Computed properties of Al2TaNbO8 (Pnc2)

The starting structure is that of AlTaO4 (Pbcn), with half of the Ta replaced by Nb in one ordered arrangement.

Structure relaxed by r2SCAN in the program VASP. Also run on that structure: the hybrid HSE06@PBE (GPAW). Relaxed separately: PBEsol (VASP).

Computing times, on virtual CPUs of a shared server
Method | k-points | One run
r2SCAN (VASP) | 5×5×2 | not given
r2SCAN (GPAW) | 5×5×2 | 24 min on 8 CPUs
PBEsol (VASP) | 5×5×2 | not given
HSE06@PBE (GPAW) | 3×3×1 | 3.3 min on 4 CPUs
One run is the wall time to compute the 24-atom cell from scratch, at fixed geometry with those k-points, plus any analysis of its bands, orbitals and charges, which differs between methods.

The HSE06@PBE k-mesh misses a band edge, which was reached by a step of 0.09 eV along the r2SCAN bands. In r2SCAN, the valence edge lies off the points of symmetry and was only roughly located, which at times puts the hole mass 10% or more off.

data_Al2TaNbO8
_symmetry_space_group_name_H-M 'Pnc2'
_symmetry_Int_Tables_number 30
_cell_length_a 4.76
_cell_length_b 4.477
_cell_length_c 11.293
_cell_angle_alpha 90
_cell_angle_beta 90
_cell_angle_gamma 90
loop_
_atom_site_label
_atom_site_fract_x
_atom_site_fract_y
_atom_site_fract_z
O1 0.3267 0.2676 0.0568
O2 0.1726 0.7677 0.4424
O3 0.169 0.7265 0.1867
O4 0.3312 0.2258 0.3128
Al1 0 0 0.5662
Al2 0.5 0 0.4351
Nb1 0 0 0.8332
Ta1 0.5 0 0.1682

Ta has 6 O at 1.92 to 2.08 Å; Nb has 6 O at 1.91 to 2.10 Å; Al has 6 O at 1.87 to 1.93 Å.

Property | r2SCAN | HSE06@PBE | PBEsol
Band gap (eV) | 3.43 | 4.95 | 2.96
Formation energy (eV/atom) | −3.195 | n/a | −2.982
Volume per atom (Å³) | 10.03 | n/a | 10.03
Harmonic-mean hole mass (m_e) | 1.49 | n/a | 1.45

In r2SCAN the gap is indirect; the valence edge is mainly O p; the conduction edge is mainly Nb d and Ta d. mBJ in the program VASP has no result, as it failed a test of convergence.

At 0 K, the machine-learned potential MACE-MPA-0 finds no imaginary vibration at the zone centre.